Relaxed structures: NbW5

Superlattices of NbW5 and NbMo5 were built with (010) interfaces. Each has n planes of W and then n of Mo, and n was varied. Each stands free: its atoms and lattice relaxed, so the two kinds of layer share one in-plane lattice. The two pure crystals are given unstrained, in the same structure.

Nb2Mo5W5 (P2/m), 1 + 1 superlattice, relaxed in PBEsol:
{"group": "P2/m", "cell": {"a": 6.317, "b": 3.161, "c": 9.987, "beta": 108.31}, "sites": [["Mo", "1d", 0.5, 0, 0], ["Mo", "2m", 0.1647, 0, 0.3333], ["Mo", "2m", 0.3329, 0, 0.6688], ["Nb", "1a", 0, 0, 0], ["Nb", "1h", 0.5, 0.5, 0.5], ["W", "1f", 0, 0.5, 0.5], ["W", "2n", 0.1673, 0.5, 0.8305], ["W", "2n", 0.3361, 0.5, 0.1673]]}

Nb2Mo5W5 (P2/m), 1 + 1 superlattice, relaxed in HSE06:
{"group": "P2/m", "cell": {"a": 6.336, "b": 3.167, "c": 10.034, "beta": 108.37}, "sites": [["Mo", "1d", 0.5, 0, 0], ["Mo", "2m", 0.164, 0, 0.3328], ["Mo", "2m", 0.3325, 0, 0.6688], ["Nb", "1a", 0, 0, 0], ["Nb", "1h", 0.5, 0.5, 0.5], ["W", "1f", 0, 0.5, 0.5], ["W", "2n", 0.1679, 0.5, 0.8304], ["W", "2n", 0.3372, 0.5, 0.1679]]}

Nb2Mo5W5 (P2/c), 2 + 2 superlattice, relaxed in PBEsol:
{"group": "P2/c", "cell": {"a": 6.316, "b": 6.327, "c": 10.0, "beta": 108.54}, "sites": [["Mo", "2f", 0.5, 0.3754, 0.25], ["Mo", "4g", 0.1687, 0.3753, 0.583], ["Mo", "4g", 0.3363, 0.3756, 0.9192], ["Nb", "2e", 0, 0.1266, 0.75], ["Nb", "2e", 0, 0.3767, 0.25], ["W", "2f", 0.5, 0.1258, 0.75], ["W", "4g", 0.1687, 0.1255, 0.083], ["W", "4g", 0.3363, 0.1256, 0.4191]]}

Nb2Mo5W5 (P2/c), 2 + 2 superlattice, relaxed in HSE06:
{"group": "P2/c", "cell": {"a": 6.333, "b": 6.338, "c": 10.038, "beta": 108.44}, "sites": [["Mo", "2f", 0.5, 0.3759, 0.25], ["Mo", "4g", 0.1689, 0.3758, 0.5824], ["Mo", "4g", 0.3369, 0.3759, 0.9192], ["Nb", "2e", 0, 0.1269, 0.75], ["Nb", "2e", 0, 0.3773, 0.25], ["W", "2f", 0.5, 0.1264, 0.75], ["W", "4g", 0.169, 0.126, 0.0824], ["W", "4g", 0.3369, 0.1259, 0.419]]}

NbMo5 (C2/m), relaxed in PBEsol:
{"group": "C2/m", "cell": {"a": 9.963, "b": 3.151, "c": 6.307, "beta": 108.46}, "sites": [["Mo", "2c", 0, 0, 0.5], ["Mo", "4i", 0.1672, 0.5, 0.8312], ["Mo", "4i", 0.1692, 0.5, 0.3368], ["Nb", "2a", 0, 0, 0]]}

NbMo5 (C2/m), relaxed in HSE06:
{"group": "C2/m", "cell": {"a": 9.99, "b": 3.156, "c": 6.321, "beta": 108.43}, "sites": [["Mo", "2c", 0, 0, 0.5], ["Mo", "4i", 0.1676, 0.5, 0.8307], ["Mo", "4i", 0.1696, 0.5, 0.3376], ["Nb", "2a", 0, 0, 0]]}
